Computed properties of Mn3Pt2Ni (P4/mmm)

Mn3Pt2Ni was modelled from Fe3Pt2Ni (P4/mmm; itself made from FePt by substitution) by replacing Fe by Mn.

The geometry is from r2SCAN (our DFT code, 500 eV cutoff) under symmetry constraints. Values from the hybrid HSE06 (our DFT code), PBEsol (our DFT code) and the machine-learned potential PET-OMat-S follow a separate relaxation.

Computing times, on virtual CPUs of a shared AMD EPYC server
Method | k-points | One run
r2SCAN (our DFT code) | 13×13×3 | 55 s on 1 CPU
PBEsol (our DFT code) | 13×13×3 | 44 s on 1 CPU
r2SCAN+SOC (VASP) | 13×13×3 | not given
r2SCAN+rVV10 (our DFT code) | 13×13×3 | 33 s on 1 CPU
HSE06 (our DFT code) | 11×11×3 | 43 s on 8 CPUs
PET-OMat-S | n/a | under 1 s on 1 CPU
PBEsol+DMFT (w2dynamics) | 16×16×6 | not given
One run is the wall time to compute the 6-atom cell from scratch, at fixed geometry with those k-points, plus any analysis of its bands, orbitals and charges, which differs between methods. DMFT's k-points and times are for primitive cells, which can have fewer atoms, and one run covers its bands and all the iterations of its loop.

The formation energy's elemental references include antiferromagnetic fcc Mn. HSE06 tends to make a metal's bands too wide and its moments too large, so a GGA is often nearer to measurement. The density of states is a broadened average over interpolated bands, and can be 20% or more from the value at the Fermi level itself. Bulk Mn3Pt2Ni was computed with parallel spins. At its relaxed geometry under PBEsol, the lower of two antiparallel starts ends within 15 meV per magnetic atom, so the true order is left open.

{"space_group": "P4/mmm (No. 123)", "abc_angstrom": [2.926, 2.926, 9.904], "angles": [90, 90, 90], "sites": [["Mn", "2g", 0, 0, 0.1506], ["Mn", "1b", 0, 0, 0.5], ["Ni", "1c", 0.5, 0.5, 0], ["Pt", "2h", 0.5, 0.5, 0.3231]]}

At 0 K, r2SCAN finds no imaginary vibration at the zone centre.

Property | r2SCAN | HSE06 | PBEsol | PET-OMat-S
Formation energy (eV/atom) | −0.548 | −0.654 | −0.131 | −0.262
Spin moment per atom (μB) | 2.27 | 2.38 | 2.15 | n/a
Volume per atom (Å³) | 14.13 | 14.56 | 13.57 | 14.07
Bulk modulus (GPa) | n/a | n/a | 179 | 142
Density of states at E_F (states/eV per atom) | 0.27 | 0.22 | 0.61 | n/a
Shear modulus (GPa) | n/a | n/a | 77 | 61
Debye temperature from elasticity (K) | n/a | n/a | 345 | 310
Highest phonon at Γ (cm⁻¹) | 263 | 256 | 265 | 247

It has no band gap in r2SCAN. It has none in HSE06 either. Dynamical mean-field theory (PBEsol+DMFT in w2dynamics; U = 6 eV and J = 0.76 eV on Mn d; U = 8.5 eV and J = 0.93 eV on Ni d) describes the paramagnet at 600 K. Such results depend on U and J. The paramagnet is a bad metal, in which d electrons of Mn scatter too strongly to form quasiparticles, so it has no mass enhancement. It has unscreened d moments of up to 4.0 μB.